Relaxed structures: InGaZnO4

Biaxial strain was applied to InGaZnO4 in the (0001) plane. Positive strain is tensile. Indices refer to the conventional cell of the ordered crystal (R3m). The atoms and the rest of the lattice relaxed, so that the only stress is the imposed one.

InGaZnO4 (R3m), -2% biaxial strain in the (0001) plane, relaxed in PBE (VASP):
{"group": "R3m", "cell": {"a": 3.293, "c": 26.636}, "sites": [["Ga", "3a", 0, 0, 0.787], ["In", "3a", 0, 0, 0.0033], ["O", "3a", 0, 0, 0.1205], ["O", "3a", 0, 0, 0.2948], ["O", "3a", 0, 0, 0.7117], ["O", "3a", 0, 0, 0.8627], ["Zn", "3a", 0, 0, 0.22]]}

InGaZnO4 (R3m), -1% biaxial strain in the (0001) plane, relaxed in PBE (VASP):
{"group": "R3m", "cell": {"a": 3.327, "c": 26.395}, "sites": [["Ga", "3a", 0, 0, 0.787], ["In", "3a", 0, 0, 0.0032], ["O", "3a", 0, 0, 0.1207], ["O", "3a", 0, 0, 0.2951], ["O", "3a", 0, 0, 0.7114], ["O", "3a", 0, 0, 0.8631], ["Zn", "3a", 0, 0, 0.2194]]}

InGaZnO4 (R3m), +1% biaxial strain in the (0001) plane, relaxed in PBE (VASP):
{"group": "R3m", "cell": {"a": 3.394, "c": 25.904}, "sites": [["Ga", "3a", 0, 0, 0.787], ["In", "3a", 0, 0, 0.003], ["O", "3a", 0, 0, 0.1213], ["O", "3a", 0, 0, 0.2956], ["O", "3a", 0, 0, 0.711], ["O", "3a", 0, 0, 0.8638], ["Zn", "3a", 0, 0, 0.2183]]}

InGaZnO4 (R3m), +2% biaxial strain in the (0001) plane, relaxed in PBE (VASP):
{"group": "R3m", "cell": {"a": 3.428, "c": 25.653}, "sites": [["Ga", "3a", 0, 0, 0.7871], ["In", "3a", 0, 0, 0.0029], ["O", "3a", 0, 0, 0.1216], ["O", "3a", 0, 0, 0.2958], ["O", "3a", 0, 0, 0.7107], ["O", "3a", 0, 0, 0.8642], ["Zn", "3a", 0, 0, 0.2177]]}

InGaZnO4 (R3m), +2% biaxial strain in the (0001) plane, other dimensions held, relaxed in PBE (VASP):
{"group": "R3m", "cell": {"a": 3.428, "c": 26.152}, "sites": [["Ga", "3a", 0, 0, 0.787], ["In", "3a", 0, 0, 0.0032], ["O", "3a", 0, 0, 0.1213], ["O", "3a", 0, 0, 0.2958], ["O", "3a", 0, 0, 0.711], ["O", "3a", 0, 0, 0.8636], ["Zn", "3a", 0, 0, 0.2182]]}
